Na2ZnO2 (I4/mmm)

The starting structure is a calculated one from the Alexandria database (agm002169999).

Method
VASP relaxed the cell in r2SCAN, with PBE PAW potentials (O, Na_pv, Zn), a 520 eV cutoff, Gaussian smearing of 0.02 eV. That geometry also served for the hybrid HSE06 (VASP).

Computing times, on virtual CPUs of a shared AMD EPYC server
Method | k-points | One run
r2SCAN (VASP) | 7×7×7 | 1.7 min on 1 CPU
mBJ (VASP) | 7×7×7 | 56 s on 1 CPU
OFR2 (VASP) | 7×7×7 | 70 s on 1 CPU
HSE06 (VASP) | 4×4×4 | 2.7 min on 2 CPUs
DD-r2SCANH (VASP) | 4×4×4 | 5.3 min on 1 CPU
One run is the wall time to compute the 5-atom cell from scratch, at fixed geometry with those k-points, plus any analysis of its bands, orbitals and charges, which differs between methods. One run of DD-r2SCANH (VASP) leaves out the run for its permittivity.

For the thermal conductivity, force constants were fitted to randomly displaced supercells, with k-meshes of their own, for the phonons' Boltzmann equation with three-phonon, four-phonon and isotope scattering. The crystal is perfect, ordered and at its 0 K volume, and conduction and scattering by electrons are left out. With r2SCAN or PBEsol, half of about 90 measured crystals came within a fifth and nine in ten within a factor of 2, not counting the softest and most anharmonic, for which no value is given. Heat that tunnels between modes is added, by Wigner's formula. Where no program gave Born charges under r2SCAN, PBEsol's were used, which in eleven tests changed a value by up to 4%. Where vibrations are sensitive to thermal motion, as here, PBEsol has typically come out a sixth too low.

Structure
The crystal is tetragonal, I4/mmm (No. 139), with a = 3.359 Å, c = 12.492 Å. Its sites are O 4e (0, 0, 0.1407); Na 4e (0, 0, 0.3263); Zn 2a (0, 0, 0).

Properties
Band gap (eV): r2SCAN gives 2.16, HSE06 gives 3.19
Formation energy (eV/atom): r2SCAN gives −1.502
Volume per atom (Å³): r2SCAN gives 14.09
Mean lattice thermal conductivity at 300 K (W/(m K)): r2SCAN gives 5.66

In r2SCAN the gap is indirect; the valence edge is mainly O p. The hybrid DD-r2SCANH in the program VASP disagrees on the band gap, giving 4.58 eV.

Stability
At 0 K, PBEsol in the program VASP finds no imaginary vibration at the zone centre, though the machine-learned potential PET-OMat-S finds it unstable against strain.